Crystal record: Y6Ga2Al (P-62m)

The starting structure is a calculated one from the Alexandria database (agm002252378).

Method
r2SCAN: meta-GGA DFT (our DFT code), gave the structure
HSE06: hybrid DFT (our DFT code), at the r2SCAN geometry
PBEsol: plane-wave DFT (our DFT code), relaxed for itself
MACE-MPA-0: machine-learned potential, relaxed for itself

Computing times, on virtual CPUs of a shared AMD EPYC server
Method | k-points | One run
r2SCAN (our DFT code) | 5×5×7 | 54 s on 1 CPU
r2SCAN (VASP) | 5×5×7 | not given
PBEsol (our DFT code) | 5×5×7 | 28 s on 1 CPU
r2SCAN+SOC (our DFT code) | 5×5×7 | 66 s on 4 CPUs
HSE06 (our DFT code) | 5×5×7 | 2 min on 6 CPUs
HSE12s (our DFT code) | 5×5×7 | 2.4 min on 6 CPUs
MACE-MPA-0 | n/a | under 1 s on 1 CPU
One run is the wall time to compute the 9-atom cell from scratch, at fixed geometry with those k-points, plus any analysis of its bands, orbitals and charges, which differs between methods.

HSE06 tends to make a metal's bands too wide and its moments too large, so a GGA is often nearer to measurement. The density of states is a broadened average over interpolated bands, and can be 20% or more from the value at the Fermi level itself.

Structure
data_Y6Ga2Al
_symmetry_space_group_name_H-M 'P-62m'
_symmetry_Int_Tables_number 189
_cell_length_a 7.943
_cell_length_b 7.943
_cell_length_c 4.434
_cell_angle_alpha 90
_cell_angle_beta 90
_cell_angle_gamma 120
loop_
_atom_site_label
_atom_site_fract_x
_atom_site_fract_y
_atom_site_fract_z
Al1 0 0 0.5
Ga1 0.3333 0.6667 0
Y1 0 0.2678 0
Y2 0 0.5937 0.5

Properties
Property | r2SCAN | HSE06 | PBEsol | MACE-MPA-0
Formation energy (eV/atom) | −0.425 | n/a | −0.370 | −0.371
Volume per atom (Å³) | 26.92 | n/a | 25.81 | 26.96
Bulk modulus (GPa) | n/a | n/a | 57 | 50
Density of states at E_F (states/eV per atom) | 1.27 | 1.01 | 1.41 | n/a
Shear modulus (GPa) | n/a | n/a | 21 | 18
Debye temperature from elasticity (K) | n/a | n/a | 229 | 216
Highest phonon at Γ (cm⁻¹) | n/a | n/a | 276 | 205

It has no band gap in r2SCAN, and the states at the Fermi level are mainly Y d. It has none in HSE06 or HSE12s either.

Stability
At 0 K, PBEsol finds no imaginary vibration at the zone centre.